Relaxed structures: Mg2Si

In Mg2Si, one Mg atom in 32 was replaced by Er, Lu or Re. All runs used one cell of 48 atoms, in which the atoms and the lattice relaxed.

Lu substituting for Mg in Mg2Si (Fm-3m), 1 in 32, relaxed in r2SCAN:
{"group": "I-43m", "cell": {"a": 12.706}, "sites": [["Lu", "2a", 0, 0, 0], ["Mg", "6b", 0, 0, 0.5], ["Mg", "8c", 0.2497, 0.2497, 0.2497], ["Mg", "12d", 0, 0.25, 0.5], ["Mg", "12e", 0, 0, 0.2553], ["Mg", "24g", 0.0018, 0.2508, 0.7492], ["Si", "8c", 0.1253, 0.1253, 0.1253], ["Si", "24g", 0.1243, 0.3746, 0.3746]]}

Lu substituting for Mg in Mg2Si (Fm-3m), 1 in 32, relaxed in PBEsol:
{"group": "I-43m", "cell": {"a": 12.676}, "sites": [["Lu", "2a", 0, 0, 0], ["Mg", "6b", 0, 0, 0.5], ["Mg", "8c", 0.2495, 0.2495, 0.2495], ["Mg", "12d", 0, 0.25, 0.5], ["Mg", "12e", 0, 0, 0.2548], ["Mg", "24g", 0.002, 0.2508, 0.7492], ["Si", "8c", 0.1249, 0.1249, 0.1249], ["Si", "24g", 0.1243, 0.3746, 0.3746]]}

Re substituting for Mg in Mg2Si (Fm-3m), 1 in 32, relaxed in r2SCAN:
{"group": "I-43m", "cell": {"a": 12.609}, "sites": [["Mg", "6b", 0, 0, 0.5], ["Mg", "8c", 0.2462, 0.2462, 0.2462], ["Mg", "12d", 0, 0.25, 0.5], ["Mg", "12e", 0, 0, 0.2472], ["Mg", "24g", 0.0021, 0.2495, 0.7505], ["Re", "2a", 0, 0, 0], ["Si", "8c", 0.1156, 0.1156, 0.1156], ["Si", "24g", 0.1252, 0.3743, 0.3743]]}

Re substituting for Mg in Mg2Si (Fm-3m), 1 in 32, relaxed in PBEsol:
{"group": "I-43m", "cell": {"a": 12.582}, "sites": [["Mg", "6b", 0, 0, 0.5], ["Mg", "8c", 0.2456, 0.2456, 0.2456], ["Mg", "12d", 0, 0.25, 0.5], ["Mg", "12e", 0, 0, 0.2482], ["Mg", "24g", 0.0022, 0.2493, 0.7507], ["Re", "2a", 0, 0, 0], ["Si", "8c", 0.1146, 0.1146, 0.1146], ["Si", "24g", 0.1253, 0.3741, 0.3741]]}
